Computed properties of BaPtZn2Ga (I4mm)

BaPtZn2Ga was derived from BaPtZn2Ge (I4mm) by replacing Ge by Ga.

Our DFT code relaxed the cell in r2SCAN, with our DFT code's soft PAW datasets, plane waves to 500 eV, Gaussian smearing of 0.1 eV. A copy was also relaxed with the hybrid HSE06 (our DFT code).

Computing times, on virtual CPUs of a shared AMD EPYC server
Method | k-points | One run
r2SCAN (our DFT code) | 9×9×9 | 83 s on 1 CPU
MS0 (VASP) | 9×9×9 | not given
r2SCAN+SOC (our DFT code) | 9×9×9 | 2.7 min on 1 CPU
HSE06 (our DFT code) | 7×7×7 | 2.4 min on 4 CPUs
HSEsol (our DFT code) | 7×7×7 | 90 s on 4 CPUs
One run is the wall time to compute the 5-atom cell from scratch, at fixed geometry with those k-points, plus any analysis of its bands, orbitals and charges, which differs between methods.

The plasma energy is the unscreened one, from the bands' slopes on the Fermi surface, which was sampled on a fine grid of its own, and not on the k-mesh. It is not the plasmon's energy, which is shifted by transitions between bands. Among metals that have been measured, Drude fits to optical data mostly come within 10% of such values for simple and noble metals. They are up to about 40% lower for transition metals and their compounds, and lower still for strongly correlated ones. The mean over directions is a root mean square. Spin-orbit coupling can matter with Pt: in tests on metals with 5d elements, it lowered the plasma energy by 5% typically and 17% at most. The product ρλ of resistivity and mean free path follows from the Fermi surface alone, which was sampled on a fine grid of its own, and not on the k-mesh. It assumes one mean free path λ for all electrons, and gives neither ρ nor λ by itself. The smaller it is, the less resistivity a thin film's or wire's surfaces add. As a guide to real films it is rough: among metals that have been measured, fits to resistivity against thickness match it for some, and are larger for most, at times tenfold. The mean over directions is a harmonic one. Spin-orbit coupling can matter with Pt: in tests on W and Pt, it raised ρλ by 10 to 25%. HSE06 tends to make a metal's bands too wide and its moments too large, so a GGA is often nearer to measurement.

The crystal is tetragonal (I4mm). Its primitive cell in extended XYZ format, in Å:
5
Lattice="-4.5623 0 0 0 4.5623 0 2.2812 -2.2812 -5.1376" pbc="T T T"
Zn -2.281 0 -2.553
Zn 0 2.281 -2.553
Ga 0 0 -3.88
Ba 0 0 -0.039
Pt -2.281 2.281 -1.259

At 0 K, HSE06 finds no imaginary vibration at the zone centre, though the machine-learned potential PET-OMat-S finds a vibration that is very soft or unstable.

Property | Method and value
Formation energy (eV/atom) | r2SCAN gives −0.538, HSE06 gives −0.528
Volume per atom (Å³) | r2SCAN gives 21.39, HSE06 gives 21.96
Drude plasma energy (mean over directions), in eV | r2SCAN gives 4.14
Resistivity times mean free path, ρλ (mean over directions), in 10⁻¹⁶ Ω m² | r2SCAN gives 19.1

It has no band gap in r2SCAN. It has none in HSE06 or HSEsol either. BLYP in the program VASP disagrees on the volume per atom, giving 23.88 Å³.